Relaxed structures: ThAu2Al2

One point defect at a time was put into ThAu2Al2: Au vacancy (4-fold site); Th vacancy; Au-on-Th antisite. The perfect cell has 30 atoms. Its lattice was held, and the atoms relaxed.

A neutral Au vacancy (4-fold site) in ThAu2Al2 (P4/nmm), 30-atom cell, relaxed in r2SCAN:
{"group": "C222", "cell": {"a": 6.218, "b": 18.655, "c": 10.41}, "sites": [["Al", "2c", 0, 0.5, 0.5], ["Al", "2d", 0, 0, 0.5], ["Al", "4h", 0, 0.1656, 0.5], ["Al", "4h", 0, 0.3347, 0.5], ["Al", "4k", 0.25, 0.25, 0.131], ["Al", "8l", 0.2378, 0.0791, 0.8786], ["Au", "2b", 0, 0.5, 0], ["Au", "4g", 0, 0.1649, 0], ["Au", "4g", 0, 0.332, 0], ["Au", "4k", 0.25, 0.25, 0.3718], ["Au", "8l", 0.2491, 0.0827, 0.6347], ["Th", "4k", 0.25, 0.25, 0.7558], ["Th", "8l", 0.2431, 0.4151, 0.2459]]}

A neutral Au vacancy (4-fold site) in ThAu2Al2 (P4/nmm), 30-atom cell, relaxed in PBEsol:
{"group": "C222", "cell": {"a": 6.186, "b": 18.559, "c": 10.323}, "sites": [["Al", "2c", 0, 0.5, 0.5], ["Al", "2d", 0, 0, 0.5], ["Al", "4h", 0, 0.1652, 0.5], ["Al", "4h", 0, 0.3347, 0.5], ["Al", "4k", 0.25, 0.25, 0.1311], ["Al", "8l", 0.2247, 0.0755, 0.8808], ["Au", "2b", 0, 0.5, 0], ["Au", "4g", 0, 0.1667, 0], ["Au", "4g", 0, 0.3342, 0], ["Au", "4k", 0.25, 0.25, 0.372], ["Au", "8l", 0.249, 0.0827, 0.6358], ["Th", "4k", 0.25, 0.25, 0.7563], ["Th", "8l", 0.2393, 0.4148, 0.2464]]}

A neutral Th vacancy in ThAu2Al2 (P4/nmm), 30-atom cell, relaxed in r2SCAN:
{"group": "Cmm2", "cell": {"a": 6.218, "b": 18.655, "c": 10.41}, "sites": [["Al", "2a", 0, 0, 0.1337], ["Al", "2b", 0, 0.5, 0.8732], ["Al", "4c", 0.25, 0.25, 0.504], ["Al", "4e", 0, 0.169, 0.8694], ["Al", "4e", 0, 0.339, 0.1315], ["Al", "8f", 0.2456, 0.4169, 0.4969], ["Au", "2a", 0, 0, 0.3716], ["Au", "2b", 0, 0.5, 0.6318], ["Au", "4c", 0.25, 0.25, 0.0048], ["Au", "4e", 0, 0.1662, 0.6305], ["Au", "4e", 0, 0.3309, 0.3711], ["Au", "8f", 0.2429, 0.0838, 0.9955], ["Th", "2a", 0, 0, 0.7462], ["Th", "4e", 0, 0.1676, 0.248], ["Th", "4e", 0, 0.334, 0.7541]]}

A neutral Th vacancy in ThAu2Al2 (P4/nmm), 30-atom cell, relaxed in PBEsol:
{"group": "Cmm2", "cell": {"a": 6.186, "b": 18.559, "c": 10.323}, "sites": [["Al", "2a", 0, 0, 0.1332], ["Al", "2b", 0, 0.5, 0.8736], ["Al", "4c", 0.25, 0.25, 0.5044], ["Al", "4e", 0, 0.1699, 0.8685], ["Al", "4e", 0, 0.3394, 0.1316], ["Al", "8f", 0.2458, 0.4171, 0.4971], ["Au", "2a", 0, 0, 0.3711], ["Au", "2b", 0, 0.5, 0.6324], ["Au", "4c", 0.25, 0.25, 0.0059], ["Au", "4e", 0, 0.1659, 0.6299], ["Au", "4e", 0, 0.3309, 0.3713], ["Au", "8f", 0.2419, 0.0841, 0.9947], ["Th", "2a", 0, 0, 0.7472], ["Th", "4e", 0, 0.1682, 0.2481], ["Th", "4e", 0, 0.3343, 0.7541]]}

A neutral Au-on-Th antisite in ThAu2Al2 (P4/nmm), 30-atom cell, relaxed in r2SCAN:
{"group": "Cmm2", "cell": {"a": 6.218, "b": 18.655, "c": 10.41}, "sites": [["Al", "2a", 0, 0, 0.1355], ["Al", "2b", 0, 0.5, 0.8739], ["Al", "4c", 0.25, 0.25, 0.5073], ["Al", "4e", 0, 0.1715, 0.8714], ["Al", "4e", 0, 0.3393, 0.1356], ["Al", "8f", 0.2485, 0.4169, 0.501], ["Au", "2a", 0, 0, 0.3731], ["Au", "2b", 0, 0.5, 0.1675], ["Au", "2b", 0, 0.5, 0.6327], ["Au", "4c", 0.25, 0.25, 0.0116], ["Au", "4e", 0, 0.1665, 0.6335], ["Au", "4e", 0, 0.3315, 0.3754], ["Au", "8f", 0.2389, 0.0857, 0.9941], ["Th", "2a", 0, 0, 0.7497], ["Th", "4e", 0, 0.1678, 0.253], ["Th", "4e", 0, 0.3343, 0.7558]]}

A neutral Au-on-Th antisite in ThAu2Al2 (P4/nmm), 30-atom cell, relaxed in PBEsol:
{"group": "Cmm2", "cell": {"a": 6.186, "b": 18.559, "c": 10.323}, "sites": [["Al", "2a", 0, 0, 0.1345], ["Al", "2b", 0, 0.5, 0.875], ["Al", "4c", 0.25, 0.25, 0.5075], ["Al", "4e", 0, 0.1723, 0.8706], ["Al", "4e", 0, 0.34, 0.1357], ["Al", "8f", 0.2482, 0.4174, 0.5008], ["Au", "2a", 0, 0, 0.3721], ["Au", "2b", 0, 0.5, 0.17], ["Au", "2b", 0, 0.5, 0.6338], ["Au", "4c", 0.25, 0.25, 0.0126], ["Au", "4e", 0, 0.1661, 0.6327], ["Au", "4e", 0, 0.3315, 0.3756], ["Au", "8f", 0.2384, 0.086, 0.9938], ["Th", "2a", 0, 0, 0.7505], ["Th", "4e", 0, 0.1683, 0.2529], ["Th", "4e", 0, 0.3347, 0.7553]]}

A neutral Au-on-Th antisite in ThAu2Al2 (P4/nmm), 30-atom cell, relaxed in r2SCAN+D3(BJ)-ATM:
{"group": "Cmm2", "cell": {"a": 6.199, "b": 18.598, "c": 10.378}, "sites": [["Al", "2a", 0, 0, 0.1356], ["Al", "2b", 0, 0.5, 0.8735], ["Al", "4c", 0.25, 0.25, 0.507], ["Al", "4e", 0, 0.1713, 0.8714], ["Al", "4e", 0, 0.3393, 0.1353], ["Al", "8f", 0.2483, 0.417, 0.5008], ["Au", "2a", 0, 0, 0.3728], ["Au", "2b", 0, 0.5, 0.1716], ["Au", "2b", 0, 0.5, 0.6328], ["Au", "4c", 0.25, 0.25, 0.0112], ["Au", "4e", 0, 0.1665, 0.6334], ["Au", "4e", 0, 0.3317, 0.375], ["Au", "8f", 0.2394, 0.0854, 0.9945], ["Th", "2a", 0, 0, 0.7492], ["Th", "4e", 0, 0.1677, 0.2529], ["Th", "4e", 0, 0.3342, 0.7556]]}
